Relaxed structures: Sr2TiZrO6

Hydrostatic pressure was applied to Sr2TiZrO6. The atoms and the lattice relaxed at each pressure.

Sr2TiZrO6 (P4/mmm), at 2 GPa, relaxed in PBEsol (Quantum ESPRESSO):
{"group": "P4/mmm", "cell": {"a": 5.633, "c": 4.018}, "sites": [["O", "1b", 0, 0, 0.5], ["O", "1d", 0.5, 0.5, 0.5], ["O", "4j", 0.242, 0.242, 0], ["Sr", "2e", 0, 0.5, 0.5], ["Ti", "1a", 0, 0, 0], ["Zr", "1c", 0.5, 0.5, 0]]}

Sr2TiZrO6 (P4/mmm), at 4 GPa, relaxed in PBEsol (Quantum ESPRESSO):
{"group": "P4/mmm", "cell": {"a": 5.613, "c": 4.004}, "sites": [["O", "1b", 0, 0, 0.5], ["O", "1d", 0.5, 0.5, 0.5], ["O", "4j", 0.2419, 0.2419, 0], ["Sr", "2e", 0, 0.5, 0.5], ["Ti", "1a", 0, 0, 0], ["Zr", "1c", 0.5, 0.5, 0]]}

Sr2TiZrO6 (P4/mmm), at 6 GPa, relaxed in PBEsol (Quantum ESPRESSO):
{"group": "P4/mmm", "cell": {"a": 5.594, "c": 3.99}, "sites": [["O", "1b", 0, 0, 0.5], ["O", "1d", 0.5, 0.5, 0.5], ["O", "4j", 0.2419, 0.2419, 0], ["Sr", "2e", 0, 0.5, 0.5], ["Ti", "1a", 0, 0, 0], ["Zr", "1c", 0.5, 0.5, 0]]}
